Relaxed structures: BaAu2GaAl

In BaAu2GaAl, one Au atom in 12 (5-fold site) was replaced by Pd or Pt. All runs used one cell of 30 atoms, in which the atoms and the lattice relaxed.

Pd substituting for Au (5-fold site) in BaAu2GaAl (Cmme), 1 in 12, relaxed in PBEsol:
{"group": "Cmm2", "cell": {"a": 6.553, "b": 19.553, "c": 10.316}, "sites": [["Al", "2a", 0, 0, 0.125], ["Al", "2b", 0, 0.5, 0.8874], ["Al", "4e", 0, 0.1681, 0.8794], ["Al", "4e", 0, 0.3334, 0.1178], ["Au", "2b", 0, 0.5, 0.6339], ["Au", "4c", 0.25, 0.25, 0.9989], ["Au", "4e", 0, 0.166, 0.6288], ["Au", "4e", 0, 0.335, 0.371], ["Au", "8f", 0.2446, 0.0842, 0.0011], ["Ba", "2a", 0, 0, 0.7484], ["Ba", "2b", 0, 0.5, 0.2532], ["Ba", "4e", 0, 0.1669, 0.2567], ["Ba", "4e", 0, 0.3352, 0.7419], ["Ga", "4c", 0.25, 0.25, 0.5002], ["Ga", "8f", 0.2435, 0.0797, 0.4968], ["Pd", "2a", 0, 0, 0.3712]]}

Pd substituting for Au (5-fold site) in BaAu2GaAl (Cmme), 1 in 12, relaxed in r2SCAN:
{"group": "Cmm2", "cell": {"a": 6.612, "b": 19.806, "c": 10.402}, "sites": [["Al", "2a", 0, 0, 0.8911], ["Al", "2b", 0, 0.5, 0.1197], ["Al", "4e", 0, 0.1675, 0.1167], ["Al", "4e", 0, 0.3311, 0.8805], ["Au", "2a", 0, 0, 0.6363], ["Au", "4c", 0.25, 0.25, 0.9989], ["Au", "4e", 0, 0.1644, 0.372], ["Au", "4e", 0, 0.3346, 0.6288], ["Au", "8f", 0.2455, 0.4146, 0.0009], ["Ba", "2a", 0, 0, 0.2515], ["Ba", "2b", 0, 0.5, 0.7508], ["Ba", "4e", 0, 0.1645, 0.7406], ["Ba", "4e", 0, 0.3332, 0.2578], ["Ga", "4c", 0.25, 0.25, 0.5008], ["Ga", "8f", 0.2419, 0.422, 0.4968], ["Pd", "2b", 0, 0.5, 0.3675]]}

Pd substituting for Au (5-fold site) in BaAu2GaAl (Cmme), 1 in 12, relaxed in HSE06:
{"group": "Cmm2", "cell": {"a": 6.628, "b": 19.919, "c": 10.389}, "sites": [["Al", "2a", 0, 0, 0.8947], ["Al", "2b", 0, 0.5, 0.1168], ["Al", "4e", 0, 0.1684, 0.1176], ["Al", "4e", 0, 0.3302, 0.8792], ["Au", "2a", 0, 0, 0.6406], ["Au", "4c", 0.25, 0.25, 0.9988], ["Au", "4e", 0, 0.1635, 0.3724], ["Au", "4e", 0, 0.3354, 0.628], ["Au", "8f", 0.2452, 0.4129, 0.001], ["Ba", "2a", 0, 0, 0.2488], ["Ba", "2b", 0, 0.5, 0.7535], ["Ba", "4e", 0, 0.1641, 0.74], ["Ba", "4e", 0, 0.3337, 0.2587], ["Ga", "4c", 0.25, 0.25, 0.501], ["Ga", "8f", 0.2421, 0.4239, 0.4967], ["Pd", "2b", 0, 0.5, 0.3633]]}

Pt substituting for Au (5-fold site) in BaAu2GaAl (Cmme), 1 in 12, relaxed in PBEsol:
{"group": "Cmm2", "cell": {"a": 6.554, "b": 19.556, "c": 10.304}, "sites": [["Al", "2a", 0, 0, 0.8878], ["Al", "2b", 0, 0.5, 0.1312], ["Al", "4e", 0, 0.1658, 0.1159], ["Al", "4e", 0, 0.3319, 0.8796], ["Au", "2a", 0, 0, 0.6331], ["Au", "4c", 0.25, 0.25, 0.9986], ["Au", "4e", 0, 0.1655, 0.3701], ["Au", "4e", 0, 0.3339, 0.6288], ["Au", "8f", 0.2418, 0.4168, 0.0015], ["Ba", "2a", 0, 0, 0.2537], ["Ba", "2b", 0, 0.5, 0.7487], ["Ba", "4e", 0, 0.1645, 0.7416], ["Ba", "4e", 0, 0.3328, 0.2566], ["Ga", "4c", 0.25, 0.25, 0.5], ["Ga", "8f", 0.2433, 0.4201, 0.4961], ["Pt", "2b", 0, 0.5, 0.3724]]}

Pt substituting for Au (5-fold site) in BaAu2GaAl (Cmme), 1 in 12, relaxed in r2SCAN:
{"group": "Cmm2", "cell": {"a": 6.619, "b": 19.837, "c": 10.365}, "sites": [["Al", "2a", 0, 0, 0.8909], ["Al", "2b", 0, 0.5, 0.1295], ["Al", "4e", 0, 0.166, 0.1136], ["Al", "4e", 0, 0.3315, 0.8813], ["Au", "2a", 0, 0, 0.6337], ["Au", "4c", 0.25, 0.25, 0.9982], ["Au", "4e", 0, 0.1652, 0.3706], ["Au", "4e", 0, 0.334, 0.6294], ["Au", "8f", 0.2415, 0.4164, 0.0017], ["Ba", "2a", 0, 0, 0.2532], ["Ba", "2b", 0, 0.5, 0.7508], ["Ba", "4e", 0, 0.1639, 0.7405], ["Ba", "4e", 0, 0.3323, 0.2569], ["Ga", "4c", 0.25, 0.25, 0.5007], ["Ga", "8f", 0.2402, 0.4213, 0.4957], ["Pt", "2b", 0, 0.5, 0.3701]]}

Pt substituting for Au (5-fold site) in BaAu2GaAl (Cmme), 1 in 12, relaxed in HSE06:
{"group": "Cmm2", "cell": {"a": 6.645, "b": 20.027, "c": 10.294}, "sites": [["Al", "2a", 0, 0, 0.8937], ["Al", "2b", 0, 0.5, 0.1278], ["Al", "4e", 0, 0.1665, 0.1133], ["Al", "4e", 0, 0.3308, 0.8811], ["Au", "2a", 0, 0, 0.6365], ["Au", "4c", 0.25, 0.25, 0.9981], ["Au", "4e", 0, 0.1647, 0.3707], ["Au", "4e", 0, 0.3345, 0.6291], ["Au", "8f", 0.2409, 0.4154, 0.0018], ["Ba", "2a", 0, 0, 0.2512], ["Ba", "2b", 0, 0.5, 0.7539], ["Ba", "4e", 0, 0.1633, 0.7399], ["Ba", "4e", 0, 0.3326, 0.2573], ["Ga", "4c", 0.25, 0.25, 0.501], ["Ga", "8f", 0.2394, 0.4227, 0.4953], ["Pt", "2b", 0, 0.5, 0.3678]]}

Pt substituting for Au (5-fold site) in BaAu2GaAl (Cmme), 1 in 12, relaxed in HSE12s:
{"group": "Cmm2", "cell": {"a": 6.651, "b": 20.022, "c": 10.31}, "sites": [["Al", "2a", 0, 0, 0.8934], ["Al", "2b", 0, 0.5, 0.1295], ["Al", "4e", 0, 0.1661, 0.1126], ["Al", "4e", 0, 0.331, 0.8815], ["Au", "2a", 0, 0, 0.6357], ["Au", "4c", 0.25, 0.25, 0.998], ["Au", "4e", 0, 0.1648, 0.3704], ["Au", "4e", 0, 0.3343, 0.6294], ["Au", "8f", 0.2402, 0.4159, 0.0019], ["Ba", "2a", 0, 0, 0.2515], ["Ba", "2b", 0, 0.5, 0.7536], ["Ba", "4e", 0, 0.1633, 0.7404], ["Ba", "4e", 0, 0.3323, 0.2565], ["Ga", "4c", 0.25, 0.25, 0.5009], ["Ga", "8f", 0.2388, 0.4224, 0.495], ["Pt", "2b", 0, 0.5, 0.3689]]}
